Relaxed structures from a DFT study of interstitial P in Ga2O3 (R-3c)

They can include metastable forms and reference structures, such as a clean host or a free molecule. Learned potentials proposed many of the starting structures, and made any amorphous part.

A periodic cell (Ga32O48P, charge +1), relaxed in HSE06:
81
Lattice="-4.9855 -8.6352 0 -9.971 0 0 -4.9855 -2.8784 -8.9624" pbc="T T T"
Ga -7.478 -4.319 -8.741
Ga -14.977 -8.65 -8.62
Ga -9.948 -8.649 -8.619
Ga -12.464 -4.293 -8.62
O -11.722 -8.739 -7.852
O -14.171 -7.065 -7.852
O -11.497 -5.784 -7.854
O -13.985 -10.076 -7.842
O -8.97 -10.076 -7.842
O -16.702 -8.781 -7.842
O -9.211 -7.074 -7.842
O -6.512 -5.733 -7.832
O -14.195 -4.439 -7.841
O -9.184 -4.447 -7.83
O -6.738 -2.774 -7.83
O -11.718 -2.731 -7.841
Ga -7.479 -7.223 -7.063
Ga -9.992 -2.866 -7.063
Ga -4.963 -2.868 -7.063
Ga -12.463 -7.198 -6.943
Ga -17.45 -10.077 -6.414
Ga -12.462 -10.017 -6.446
Ga -14.906 -5.79 -6.446
Ga -10.024 -5.787 -6.445
O -10.716 -10.184 -5.657
O -15.923 -7.217 -5.654
O -8.266 -5.98 -5.716
O -10.754 -4.194 -5.657
O -5.647 -4.174 -5.717
O -8.521 -2.808 -5.715
O -15.724 -10.192 -5.599
O -13.221 -8.499 -5.585
O -8.244 -8.527 -5.599
O -10.961 -7.203 -5.584
O -13.21 -5.896 -5.586
O -13.425 -2.878 -5.596
Ga -7.478 -4.32 -5.542
Ga -14.953 -8.63 -4.771
Ga -9.981 -8.636 -4.77
Ga -12.46 -4.328 -4.771
Ga -7.481 -7.267 -4.243
Ga -10.028 -2.846 -4.242
Ga -4.926 -2.847 -4.241
Ga -12.465 -7.197 -4.149
O -6.482 -8.66 -3.375
O -9.199 -7.299 -3.361
O -6.609 -5.842 -3.353
O -9.233 -4.327 -3.367
P -7.481 -4.321 -3.365
O -4.039 -4.32 -3.361
O -11.733 -3.011 -3.373
O -6.601 -2.795 -3.363
O -9.201 -1.339 -3.36
O -4.217 -1.284 -3.374
O -11.468 -8.614 -3.348
O -14.188 -7.351 -3.347
O -11.738 -5.626 -3.347
Ga -2.492 -1.441 -2.572
Ga -10.031 -5.797 -2.48
Ga -4.927 -5.791 -2.48
Ga -7.48 -1.372 -2.481
Ga -14.966 -8.638 -1.951
Ga -9.965 -8.646 -1.951
Ga -12.459 -4.312 -1.951
Ga -7.478 -4.318 -1.18
O -13.227 -8.75 -1.124
O -8.233 -8.779 -1.136
O -10.739 -7.086 -1.123
O -5.731 -7.093 -1.062
O -13.426 -5.761 -1.123
O -10.75 -4.449 -1.066
O -3.241 -2.748 -1.136
O -10.961 -1.437 -1.135
O -5.952 -1.421 -1.063
O -8.521 -5.831 -1.005
O -5.647 -4.47 -1.005
O -8.267 -2.659 -1.005
Ga -7.477 -7.258 -0.273
Ga -12.464 -7.198 -0.307
Ga -10.024 -2.853 -0.273
Ga -4.934 -2.85 -0.272

A periodic cell (Ga32O48P, charge -1), relaxed in HSE06:
81
Lattice="-4.9855 -8.6352 0 -9.971 0 0 -4.9855 -2.8784 -8.9624" pbc="T T T"
Ga -10.032 -8.515 -8.72
Ga -7.515 -4.318 -8.713
Ga -14.946 -8.611 -8.64
Ga -12.456 -4.263 -8.492
O -9.058 -9.94 -8.156
O -14.291 -4.48 -8.01
O -11.607 -2.649 -7.959
O -11.726 -8.724 -7.853
O -9.223 -6.999 -7.856
O -6.522 -5.714 -7.875
O -6.788 -2.726 -7.893
O -13.973 -10.046 -7.827
O -16.693 -8.643 -7.84
O -14.21 -7.052 -7.813
O -11.498 -5.747 -7.793
O -9.218 -4.421 -7.847
Ga -5.03 -2.771 -7.458
Ga -12.484 -7.204 -6.962
Ga -7.492 -7.063 -7.014
Ga -9.945 -2.873 -7.005
Ga -12.448 -10.065 -6.378
Ga -17.23 -9.756 -6.418
Ga -9.952 -5.772 -6.406
Ga -14.94 -5.729 -6.38
O -12.788 -3.933 -6.181
P -13.633 -2.659 -5.798
O -15.595 -10.179 -5.604
O -13.224 -8.568 -5.558
O -8.258 -8.336 -5.594
O -15.931 -7.205 -5.591
O -10.943 -7.18 -5.574
O -8.222 -5.855 -5.604
O -8.411 -2.871 -5.595
O -10.832 -10.052 -5.492
O -13.268 -6.125 -5.484
O -5.799 -4.307 -5.519
O -10.504 -4.242 -5.481
Ga -7.486 -4.323 -4.776
Ga -14.936 -8.613 -4.75
Ga -9.972 -8.605 -4.735
Ga -12.255 -4.61 -4.627
Ga -7.476 -7.176 -4.177
Ga -9.924 -2.883 -4.161
Ga -12.485 -7.324 -4.141
Ga -5.042 -2.922 -4.096
O -6.522 -8.663 -3.402
O -11.706 -3.039 -3.384
O -11.505 -8.636 -3.252
O -14.221 -7.38 -3.316
O -9.204 -7.301 -3.335
O -11.672 -5.75 -3.292
O -6.731 -5.643 -3.313
O -3.973 -4.377 -3.33
O -8.968 -4.323 -3.318
O -6.73 -3.006 -3.309
O -9.214 -1.332 -3.324
O -4.267 -1.256 -3.273
Ga -4.98 -5.782 -2.553
Ga -2.515 -1.442 -2.577
Ga -9.938 -5.763 -2.498
Ga -7.497 -1.455 -2.439
Ga -14.987 -8.64 -1.943
Ga -9.988 -8.626 -1.895
Ga -12.486 -4.281 -1.91
Ga -7.481 -4.317 -1.934
O -5.817 -7.068 -1.186
O -13.429 -5.718 -1.187
O -10.995 -1.443 -1.165
O -13.256 -8.776 -1.109
O -8.252 -8.74 -1.103
O -10.724 -7.026 -1.1
O -8.473 -5.731 -1.09
O -10.742 -4.427 -1.123
O -5.743 -4.41 -1.112
O -8.226 -2.78 -1.115
O -3.285 -2.726 -1.132
O -5.986 -1.426 -1.074
Ga -12.499 -7.178 -0.357
Ga -7.51 -7.171 -0.299
Ga -9.966 -2.876 -0.336
Ga -5.018 -2.829 -0.276

A periodic cell (Ga32O48P, net moment 1 μB), relaxed in HSE06:
81
Lattice="-4.9855 -8.6352 0 -9.971 0 0 -4.9855 -2.8784 -8.9624" pbc="T T T"
Ga -7.479 -4.319 -8.731
Ga -14.977 -8.648 -8.621
Ga -9.951 -8.649 -8.62
Ga -12.463 -4.294 -8.62
O -11.719 -8.742 -7.851
O -14.177 -7.067 -7.851
O -11.499 -5.781 -7.854
O -13.99 -10.077 -7.843
O -8.972 -10.076 -7.844
O -16.7 -8.779 -7.841
O -9.21 -7.078 -7.841
O -6.512 -5.737 -7.833
O -14.193 -4.436 -7.841
O -9.187 -4.446 -7.832
O -6.735 -2.772 -7.829
O -11.718 -2.732 -7.841
Ga -7.478 -7.222 -7.063
Ga -9.992 -2.869 -7.063
Ga -4.964 -2.867 -7.063
Ga -12.464 -7.198 -6.953
Ga -17.449 -10.077 -6.414
Ga -12.461 -10.019 -6.446
Ga -14.908 -5.79 -6.447
Ga -10.022 -5.785 -6.446
O -10.716 -10.184 -5.651
O -8.263 -5.982 -5.711
O -10.754 -4.195 -5.651
O -5.645 -4.172 -5.712
O -8.522 -2.807 -5.708
O -15.724 -10.193 -5.599
O -13.221 -8.499 -5.588
O -8.243 -8.528 -5.598
O -15.921 -7.216 -5.647
O -10.961 -7.202 -5.585
O -13.211 -5.897 -5.588
O -13.426 -2.876 -5.596
Ga -7.476 -4.32 -5.548
Ga -14.952 -8.632 -4.772
Ga -9.98 -8.636 -4.772
Ga -12.462 -4.327 -4.773
Ga -7.482 -7.269 -4.242
Ga -12.465 -7.197 -4.153
Ga -10.03 -2.845 -4.24
Ga -4.925 -2.845 -4.24
O -6.485 -8.661 -3.375
O -11.471 -8.613 -3.351
O -9.199 -7.3 -3.36
O -6.608 -5.845 -3.355
O -9.234 -4.326 -3.365
P -7.479 -4.322 -3.359
O -4.038 -4.32 -3.363
O -11.732 -3.009 -3.371
O -6.6 -2.792 -3.363
O -9.202 -1.336 -3.358
O -4.218 -1.286 -3.371
O -14.188 -7.349 -3.348
O -11.736 -5.627 -3.348
Ga -2.493 -1.442 -2.567
Ga -10.031 -5.796 -2.48
Ga -4.926 -5.792 -2.481
Ga -7.48 -1.371 -2.481
Ga -14.964 -8.639 -1.948
Ga -9.966 -8.644 -1.948
Ga -12.461 -4.313 -1.949
Ga -7.478 -4.318 -1.174
O -13.225 -8.751 -1.124
O -8.231 -8.779 -1.135
O -10.74 -7.085 -1.124
O -5.733 -7.095 -1.071
O -13.424 -5.762 -1.122
O -10.749 -4.448 -1.073
O -3.241 -2.747 -1.135
O -10.96 -1.437 -1.131
O -5.95 -1.421 -1.07
O -8.522 -5.831 -1.008
O -5.646 -4.472 -1.013
O -8.267 -2.658 -1.011
Ga -7.475 -7.256 -0.274
Ga -12.464 -7.198 -0.307
Ga -10.023 -2.855 -0.274
Ga -4.937 -2.85 -0.275

A periodic cell (Ga32O48P, charge -3), relaxed in HSE06:
81
Lattice="-4.9855 -8.6352 0 -9.971 0 0 -4.9855 -2.8784 -8.9624" pbc="T T T"
Ga -14.952 -8.643 -8.595
Ga -9.973 -8.609 -8.647
Ga -12.459 -4.325 -8.627
Ga -7.346 -4.223 -8.418
O -11.794 -10.98 -8.21
O -6.489 -5.999 -7.966
O -8.996 -10.068 -7.813
O -16.705 -8.816 -7.826
O -11.681 -8.59 -7.835
O -14.188 -7.051 -7.764
O -9.207 -7.059 -7.848
O -11.441 -5.72 -7.824
O -14.186 -4.429 -7.822
O -9.168 -4.401 -7.785
O -11.734 -2.766 -7.8
O -14.121 -10.043 -7.722
Ga -5.08 -2.817 -7.072
Ga -7.503 -7.273 -6.996
Ga -12.446 -7.142 -6.975
Ga -10.013 -2.863 -6.964
O -6.49 -3.998 -6.702
Ga -12.498 -9.994 -6.64
Ga -14.984 -5.781 -6.504
Ga -17.477 -10.125 -6.368
Ga -10.02 -5.773 -6.418
O -10.792 -10.223 -5.652
O -8.293 -8.575 -5.588
O -13.221 -8.518 -5.596
O -16.042 -7.386 -5.597
O -10.918 -7.235 -5.592
O -8.323 -5.985 -5.625
O -13.064 -5.898 -5.581
O -10.715 -4.198 -5.568
O -13.445 -2.91 -5.584
O -8.528 -2.772 -5.571
O -15.762 -10.227 -5.535
Ga -7.597 -4.304 -5.136
Ga -14.937 -8.671 -4.769
Ga -10.007 -8.688 -4.793
Ga -12.434 -4.3 -4.672
P -5.587 -4.935 -4.546
Ga -12.42 -7.179 -4.19
Ga -7.492 -7.239 -4.136
Ga -9.92 -2.864 -4.133
Ga -4.984 -2.856 -4.072
O -11.479 -8.644 -3.355
O -9.275 -7.35 -3.388
O -11.618 -5.663 -3.354
O -8.953 -4.334 -3.37
O -4.222 -1.313 -3.359
O -6.461 -8.686 -3.316
O -14.112 -7.394 -3.337
O -11.569 -2.932 -3.282
O -9.184 -1.309 -3.305
O -3.675 -4.171 -3.141
O -6.708 -2.882 -3.141
O -7.044 -6.127 -2.699
Ga -9.934 -5.758 -2.523
Ga -4.926 -5.768 -2.539
Ga -7.469 -1.384 -2.466
Ga -2.48 -1.446 -2.458
Ga -9.986 -8.611 -1.957
Ga -7.45 -4.297 -2.021
Ga -14.906 -8.663 -1.947
Ga -12.401 -4.271 -1.791
O -8.25 -8.706 -1.254
O -13.181 -8.777 -1.081
O -10.742 -7.083 -1.104
O -5.49 -7.062 -1.094
O -13.37 -5.739 -1.052
O -10.681 -4.452 -1.123
O -5.695 -4.417 -1.119
O -8.567 -5.673 -0.96
O -8.235 -2.77 -1.042
O -3.191 -2.664 -1.027
O -10.914 -1.395 -1.018
O -5.916 -1.385 -1.03
Ga -7.371 -7.109 -0.804
Ga -12.446 -7.192 -0.257
Ga -9.961 -2.889 -0.29
Ga -4.928 -2.839 -0.286

A periodic cell (Ga32O48P, net moment 1 μB), relaxed in HSE06:
81
Lattice="-4.9855 -8.6352 0 -9.971 0 0 -4.9855 -2.8784 -8.9624" pbc="T T T"
Ga -14.936 -8.588 -8.675
Ga -10.001 -8.583 -8.679
Ga -7.522 -4.303 -8.712
Ga -12.485 -4.254 -8.554
O -9.039 -10.028 -7.985
O -13.985 -10.037 -7.85
O -11.73 -8.725 -7.865
O -16.687 -8.596 -7.904
O -9.234 -7.009 -7.86
O -6.515 -5.693 -7.877
O -14.294 -4.407 -7.931
O -9.229 -4.421 -7.853
O -6.799 -2.723 -7.889
O -11.635 -2.641 -7.936
O -14.201 -7.028 -7.829
O -11.513 -5.717 -7.795
Ga -5.114 -2.79 -7.166
Ga -12.47 -7.195 -6.989
Ga -7.493 -7.041 -7.028
Ga -9.949 -2.868 -7.019
Ga -17.22 -9.732 -6.551
Ga -12.501 -10.054 -6.422
Ga -9.948 -5.768 -6.425
Ga -14.924 -5.727 -6.401
O -12.853 -3.855 -6.11
O -15.598 -10.17 -5.641
O -10.785 -10.122 -5.645
O -13.23 -8.562 -5.571
O -8.252 -8.34 -5.629
O -15.924 -7.178 -5.607
O -10.943 -7.191 -5.59
O -8.208 -5.832 -5.62
O -5.743 -4.185 -5.614
O -8.428 -2.875 -5.604
O -13.251 -6.114 -5.498
O -10.549 -4.259 -5.488
P -13.416 -2.555 -5.485
Ga -14.954 -8.616 -4.76
Ga -9.973 -8.622 -4.781
Ga -7.468 -4.305 -4.791
Ga -12.234 -4.691 -4.635
Ga -7.481 -7.176 -4.195
Ga -9.937 -2.887 -4.171
Ga -12.497 -7.355 -4.149
Ga -5.035 -2.963 -3.98
O -6.524 -8.658 -3.407
O -9.207 -7.31 -3.361
O -6.717 -5.623 -3.361
O -11.716 -3.051 -3.388
O -11.491 -8.684 -3.323
O -14.222 -7.385 -3.316
O -11.69 -5.784 -3.26
O -3.977 -4.417 -3.302
O -8.967 -4.321 -3.327
O -6.747 -3.009 -3.323
O -9.223 -1.334 -3.334
O -4.271 -1.257 -3.289
Ga -2.505 -1.442 -2.562
Ga -9.933 -5.771 -2.516
Ga -5.002 -5.804 -2.521
Ga -7.509 -1.452 -2.457
Ga -14.987 -8.65 -1.944
Ga -9.985 -8.628 -1.915
Ga -12.488 -4.305 -1.882
Ga -7.492 -4.312 -1.926
O -5.788 -7.071 -1.157
O -10.993 -1.442 -1.165
O -13.25 -8.777 -1.118
O -8.247 -8.745 -1.121
O -10.724 -7.045 -1.114
O -13.452 -5.747 -1.117
O -8.468 -5.741 -1.111
O -10.729 -4.418 -1.134
O -5.756 -4.429 -1.112
O -8.237 -2.756 -1.098
O -3.292 -2.735 -1.136
O -5.991 -1.427 -1.091
Ga -12.491 -7.202 -0.364
Ga -7.503 -7.178 -0.306
Ga -9.978 -2.848 -0.311
Ga -5.032 -2.848 -0.281

A periodic cell (Ga32O48P, charge +5), relaxed in DD-RSH-CAM:
81
Lattice="-4.9855 -8.6352 0 -9.971 0 0 -4.9855 -2.8784 -8.9624" pbc="T T T"
Ga -9.966 -8.664 -8.677
Ga -12.488 -4.307 -8.676
Ga -7.456 -4.301 -8.677
Ga -14.954 -8.635 -8.432
O -9.134 -7.08 -7.943
O -11.534 -5.819 -7.944
O -9.242 -4.37 -7.942
O -8.966 -10.077 -7.846
O -13.914 -10.032 -7.8
O -16.684 -8.84 -7.799
O -11.658 -8.705 -7.773
O -14.267 -7.035 -7.798
O -6.568 -5.746 -7.777
O -14.211 -4.466 -7.846
O -11.681 -2.817 -7.775
O -6.732 -2.727 -7.846
Ga -7.44 -7.281 -7.083
Ga -12.554 -7.186 -7.082
Ga -4.984 -2.879 -7.053
Ga -9.915 -2.805 -7.082
Ga -9.97 -5.758 -6.919
Ga -17.454 -10.101 -6.415
Ga -12.438 -10.068 -6.415
Ga -14.974 -5.741 -6.415
O -15.703 -10.262 -5.598
O -10.725 -10.224 -5.599
O -13.177 -8.475 -5.598
O -8.218 -8.458 -5.579
O -15.989 -7.177 -5.599
O -13.182 -5.927 -5.58
O -5.727 -4.182 -5.598
O -13.459 -2.873 -5.597
O -8.509 -2.891 -5.579
O -10.622 -6.981 -5.458
O -8.585 -5.712 -5.46
O -10.703 -4.585 -5.46
Ga -9.938 -8.729 -4.795
Ga -14.956 -8.637 -4.766
Ga -12.559 -4.302 -4.793
Ga -7.415 -4.244 -4.794
P -9.969 -5.757 -4.481
Ga -12.526 -7.272 -4.168
Ga -7.381 -7.214 -4.169
Ga -4.984 -2.879 -4.195
Ga -10.002 -2.787 -4.166
O -9.237 -6.93 -3.501
O -11.354 -5.804 -3.501
O -9.317 -4.533 -3.502
O -11.431 -8.624 -3.383
O -6.481 -8.643 -3.364
O -14.213 -7.334 -3.363
O -6.758 -5.589 -3.381
O -3.951 -4.339 -3.363
O -11.722 -3.058 -3.382
O -6.763 -3.041 -3.363
O -9.215 -1.292 -3.363
O -4.237 -1.253 -3.362
Ga -4.966 -5.775 -2.546
Ga -7.502 -1.448 -2.547
Ga -2.486 -1.415 -2.547
Ga -9.971 -5.76 -2.042
Ga -10.025 -8.713 -1.879
Ga -14.956 -8.637 -1.908
Ga -7.388 -4.332 -1.88
Ga -12.5 -4.235 -1.879
O -8.259 -8.7 -1.185
O -13.372 -5.771 -1.185
O -5.674 -4.481 -1.163
O -8.282 -2.812 -1.189
O -3.256 -2.677 -1.163
O -6.027 -1.485 -1.162
O -13.208 -8.79 -1.116
O -5.729 -7.05 -1.116
O -10.974 -1.439 -1.115
O -10.699 -7.147 -1.019
O -8.407 -5.698 -1.017
O -10.807 -4.436 -1.018
Ga -4.986 -2.882 -0.529
Ga -12.485 -7.215 -0.284
Ga -7.452 -7.209 -0.285
Ga -9.974 -2.852 -0.285

A periodic cell (Ga32O48P, charge +4, net moment 1 μB), relaxed in DD-RSH-CAM:
81
Lattice="-4.9855 -8.6352 0 -9.971 0 0 -4.9855 -2.8784 -8.9624" pbc="T T T"
Ga -7.478 -4.321 -8.95
Ga -14.986 -8.663 -8.623
Ga -9.934 -8.649 -8.624
Ga -12.471 -4.281 -8.621
O -11.751 -8.658 -7.903
O -14.093 -7.081 -7.9
O -11.546 -5.844 -7.898
O -13.949 -10.077 -7.838
O -8.982 -10.077 -7.837
O -16.698 -8.77 -7.835
O -9.228 -7.044 -7.838
O -6.59 -5.657 -7.764
O -14.213 -4.47 -7.837
O -9.075 -4.416 -7.761
O -6.763 -2.877 -7.766
O -11.711 -2.741 -7.835
Ga -7.492 -7.24 -7.045
Ga -4.943 -2.87 -7.047
Ga -10.001 -2.847 -7.045
Ga -12.465 -7.197 -6.765
Ga -17.45 -10.077 -6.421
Ga -12.497 -10.012 -6.408
Ga -14.884 -5.763 -6.409
Ga -10.014 -5.82 -6.408
Ga -7.481 -4.321 -6.352
O -8.256 -5.912 -5.664
O -5.715 -4.198 -5.666
O -8.468 -2.852 -5.662
O -15.707 -10.189 -5.613
O -10.752 -10.211 -5.631
O -8.255 -8.514 -5.613
O -15.929 -7.174 -5.629
O -10.713 -4.211 -5.631
O -13.433 -2.895 -5.613
O -13.227 -8.499 -5.542
O -10.96 -7.21 -5.538
O -13.207 -5.89 -5.54
Ga -9.99 -8.667 -4.761
Ga -14.972 -8.606 -4.762
Ga -12.43 -4.322 -4.761
Ga -7.523 -7.249 -4.271
Ga -4.919 -2.892 -4.272
Ga -9.995 -2.816 -4.27
Ga -12.463 -7.197 -4.028
P -7.478 -4.318 -3.774
O -6.498 -8.612 -3.402
O -9.204 -7.3 -3.356
O -4.032 -4.322 -3.358
O -11.686 -3.019 -3.401
O -9.199 -1.332 -3.356
O -4.251 -1.323 -3.402
O -11.492 -8.676 -3.31
O -14.228 -7.3 -3.309
O -11.671 -5.615 -3.31
O -6.782 -5.609 -3.314
O -8.944 -4.276 -3.314
O -6.708 -3.069 -3.316
Ga -2.493 -1.44 -2.689
Ga -9.959 -5.802 -2.432
Ga -4.954 -5.726 -2.433
Ga -7.523 -1.431 -2.431
Ga -10 -8.66 -1.951
Ga -14.962 -8.603 -1.951
Ga -12.431 -4.333 -1.951
O -8.241 -8.77 -1.18
O -3.247 -2.758 -1.179
O -10.949 -1.438 -1.178
O -13.234 -8.772 -1.095
O -10.72 -7.082 -1.096
O -5.773 -7.076 -1.075
O -13.44 -5.746 -1.095
O -10.714 -4.422 -1.076
O -5.948 -1.466 -1.074
O -8.476 -5.774 -1.042
O -5.723 -4.459 -1.044
O -8.235 -2.734 -1.041
Ga -7.478 -4.324 -0.482
Ga -7.517 -7.254 -0.304
Ga -12.464 -7.199 -0.298
Ga -4.921 -2.889 -0.305
Ga -9.996 -2.821 -0.304

A periodic cell (Ga32O48P, charge +3), relaxed in DD-RSH-CAM:
81
Lattice="-4.9855 -8.6352 0 -9.971 0 0 -4.9855 -2.8784 -8.9624" pbc="T T T"
Ga -7.475 -4.32 -8.849
Ga -14.991 -8.655 -8.64
Ga -9.939 -8.656 -8.642
Ga -12.46 -4.282 -8.638
O -13.97 -10.059 -7.874
O -11.749 -8.649 -7.903
O -14.089 -7.084 -7.898
O -9.231 -7.07 -7.874
O -11.548 -5.841 -7.891
O -14.188 -4.46 -7.874
O -8.983 -10.08 -7.842
O -16.7 -8.768 -7.84
O -6.541 -5.692 -7.791
O -9.121 -4.44 -7.78
O -6.757 -2.81 -7.801
O -11.706 -2.741 -7.838
Ga -7.502 -7.232 -7.066
Ga -4.947 -2.882 -7.07
Ga -9.988 -2.841 -7.064
Ga -12.466 -7.196 -6.769
Ga -12.49 -10.001 -6.453
Ga -14.881 -5.773 -6.453
Ga -17.45 -10.078 -6.412
Ga -10.028 -5.82 -6.45
Ga -7.489 -4.325 -6.022
O -8.282 -6.016 -5.737
O -5.624 -4.167 -5.747
O -8.54 -2.78 -5.737
O -15.725 -10.177 -5.6
O -10.763 -10.208 -5.619
O -8.255 -8.537 -5.601
O -15.922 -7.166 -5.615
O -10.709 -4.22 -5.614
O -13.414 -2.886 -5.601
O -13.23 -8.499 -5.549
O -10.958 -7.212 -5.545
O -13.209 -5.886 -5.548
Ga -9.987 -8.669 -4.763
Ga -14.976 -8.608 -4.763
Ga -12.431 -4.318 -4.762
Ga -7.517 -7.249 -4.265
Ga -4.925 -2.886 -4.269
Ga -9.998 -2.822 -4.263
Ga -12.463 -7.198 -4.037
P -7.479 -4.32 -3.779
O -6.499 -8.615 -3.385
O -9.204 -7.296 -3.356
O -4.039 -4.325 -3.36
O -11.689 -3.018 -3.384
O -9.195 -1.335 -3.355
O -4.25 -1.323 -3.386
O -11.491 -8.674 -3.316
O -14.226 -7.302 -3.317
O -11.674 -5.616 -3.315
O -6.8 -5.633 -3.245
O -8.955 -4.249 -3.243
O -6.681 -3.073 -3.249
Ga -2.495 -1.44 -2.639
Ga -9.949 -5.78 -2.446
Ga -4.978 -5.73 -2.448
Ga -7.507 -1.451 -2.445
Ga -9.997 -8.655 -1.954
Ga -14.958 -8.608 -1.954
Ga -12.437 -4.333 -1.953
O -8.248 -8.787 -1.165
O -3.229 -2.757 -1.161
O -10.958 -1.423 -1.162
O -13.224 -8.768 -1.114
O -10.729 -7.076 -1.115
O -5.766 -7.076 -1.079
O -13.441 -5.756 -1.115
O -10.719 -4.427 -1.078
O -5.947 -1.46 -1.073
O -8.475 -5.783 -1.043
O -5.717 -4.454 -1.045
O -8.239 -2.733 -1.04
Ga -7.478 -4.328 -0.515
Ga -7.513 -7.269 -0.308
Ga -12.465 -7.199 -0.303
Ga -4.909 -2.881 -0.306
Ga -10.007 -2.817 -0.307

A periodic cell (Ga32O48P, charge +2, net moment 1 μB), relaxed in DD-RSH-CAM:
81
Lattice="-4.9855 -8.6352 0 -9.971 0 0 -4.9855 -2.8784 -8.9624" pbc="T T T"
Ga -7.478 -4.32 -8.778
Ga -9.951 -8.657 -8.622
Ga -14.984 -8.645 -8.622
Ga -12.457 -4.292 -8.622
O -13.982 -10.065 -7.86
O -11.725 -8.734 -7.852
O -14.166 -7.067 -7.853
O -9.222 -7.078 -7.859
O -11.499 -5.789 -7.853
O -14.186 -4.448 -7.858
O -8.975 -10.08 -7.837
O -16.703 -8.775 -7.836
O -6.521 -5.725 -7.826
O -9.17 -4.443 -7.821
O -6.74 -2.787 -7.825
O -11.712 -2.734 -7.836
Ga -7.493 -7.224 -7.067
Ga -9.986 -2.853 -7.067
Ga -4.956 -2.88 -7.067
Ga -12.464 -7.197 -6.917
Ga -12.467 -10.003 -6.453
Ga -14.891 -5.794 -6.453
Ga -10.035 -5.799 -6.451
Ga -17.45 -10.077 -6.413
O -8.276 -5.989 -5.735
Ga -7.481 -4.32 -5.714
O -5.637 -4.179 -5.738
O -8.525 -2.794 -5.735
O -15.723 -10.183 -5.598
O -10.738 -10.211 -5.619
O -13.227 -8.492 -5.581
O -8.251 -8.531 -5.598
O -15.935 -7.187 -5.618
O -10.965 -7.213 -5.579
O -13.201 -5.894 -5.58
O -10.72 -4.2 -5.618
O -13.419 -2.884 -5.596
Ga -14.96 -8.618 -4.767
Ga -9.986 -8.65 -4.767
Ga -12.446 -4.327 -4.766
Ga -7.498 -7.266 -4.255
Ga -4.917 -2.862 -4.255
Ga -10.022 -2.829 -4.254
Ga -12.464 -7.198 -4.139
P -7.479 -4.319 -3.509
O -6.489 -8.639 -3.373
O -9.204 -7.295 -3.363
O -4.037 -4.325 -3.363
O -11.715 -3.013 -3.371
O -9.195 -1.334 -3.362
O -4.232 -1.3 -3.372
O -11.478 -8.637 -3.342
O -14.202 -7.331 -3.34
O -6.697 -5.75 -3.28
O -11.712 -5.623 -3.341
O -9.108 -4.279 -3.279
O -6.631 -2.926 -3.281
Ga -2.493 -1.44 -2.586
Ga -10.021 -5.806 -2.461
Ga -4.92 -5.778 -2.461
Ga -7.495 -1.375 -2.461
Ga -14.969 -8.63 -1.95
Ga -9.973 -8.653 -1.95
Ga -12.45 -4.313 -1.95
O -13.229 -8.756 -1.117
O -8.236 -8.78 -1.143
O -10.735 -7.086 -1.119
O -5.741 -7.082 -1.073
O -13.429 -5.757 -1.117
O -10.736 -4.447 -1.073
Ga -7.479 -4.321 -1.1
O -3.24 -2.749 -1.142
O -10.961 -1.435 -1.142
O -5.958 -1.435 -1.071
O -8.502 -5.818 -1.023
O -5.67 -4.46 -1.023
O -8.263 -2.686 -1.023
Ga -7.484 -7.264 -0.269
Ga -12.464 -7.198 -0.299
Ga -4.926 -2.854 -0.268
Ga -10.024 -2.844 -0.269

A periodic cell (Ga32O48P, charge +1), relaxed in DD-RSH-CAM:
81
Lattice="-4.9855 -8.6352 0 -9.971 0 0 -4.9855 -2.8784 -8.9624" pbc="T T T"
Ga -7.478 -4.319 -8.751
Ga -14.976 -8.649 -8.624
Ga -9.951 -8.648 -8.624
Ga -12.464 -4.296 -8.624
O -13.99 -10.076 -7.843
O -8.972 -10.076 -7.842
O -16.701 -8.779 -7.842
O -11.723 -8.739 -7.846
O -14.171 -7.065 -7.847
O -9.208 -7.079 -7.842
O -11.496 -5.786 -7.848
O -6.511 -5.732 -7.838
O -14.192 -4.435 -7.841
O -9.183 -4.448 -7.836
O -6.739 -2.774 -7.836
O -11.717 -2.733 -7.841
Ga -7.479 -7.221 -7.06
Ga -9.99 -2.867 -7.06
Ga -4.965 -2.869 -7.059
Ga -12.463 -7.197 -6.933
Ga -12.465 -10.015 -6.452
Ga -14.902 -5.789 -6.452
Ga -10.024 -5.791 -6.451
Ga -17.45 -10.077 -6.417
O -10.719 -10.185 -5.654
O -15.922 -7.215 -5.651
O -8.264 -5.976 -5.73
O -10.752 -4.197 -5.654
O -5.651 -4.174 -5.731
O -8.52 -2.811 -5.729
O -15.725 -10.195 -5.595
O -13.221 -8.498 -5.585
O -8.24 -8.526 -5.595
O -10.962 -7.203 -5.584
O -13.21 -5.897 -5.585
O -13.428 -2.876 -5.592
Ga -7.478 -4.319 -5.547
Ga -14.952 -8.632 -4.767
Ga -9.979 -8.636 -4.767
Ga -12.462 -4.327 -4.767
Ga -7.478 -7.267 -4.243
Ga -10.031 -2.848 -4.242
Ga -4.928 -2.843 -4.241
Ga -12.465 -7.197 -4.149
O -6.48 -8.662 -3.375
O -9.198 -7.296 -3.361
O -6.609 -5.837 -3.357
O -9.228 -4.324 -3.365
P -7.481 -4.322 -3.358
O -4.041 -4.32 -3.362
O -11.737 -3.011 -3.373
O -6.604 -2.8 -3.363
O -9.199 -1.341 -3.36
O -4.216 -1.28 -3.374
O -11.466 -8.612 -3.348
O -14.188 -7.353 -3.346
O -11.74 -5.624 -3.347
Ga -2.492 -1.441 -2.571
Ga -10.032 -5.792 -2.478
Ga -4.929 -5.794 -2.478
Ga -7.476 -1.373 -2.48
Ga -14.964 -8.639 -1.954
Ga -9.966 -8.644 -1.954
Ga -12.461 -4.313 -1.954
Ga -7.478 -4.319 -1.175
O -13.223 -8.752 -1.127
O -8.234 -8.78 -1.136
O -10.74 -7.083 -1.127
O -5.735 -7.094 -1.067
O -13.428 -5.764 -1.126
O -10.749 -4.446 -1.069
O -3.24 -2.747 -1.136
O -10.962 -1.436 -1.135
O -5.95 -1.424 -1.067
O -8.519 -5.828 -0.99
O -5.651 -4.469 -0.991
O -8.265 -2.664 -0.991
Ga -7.48 -7.259 -0.269
Ga -12.464 -7.198 -0.304
Ga -4.931 -2.851 -0.268
Ga -10.023 -2.849 -0.268
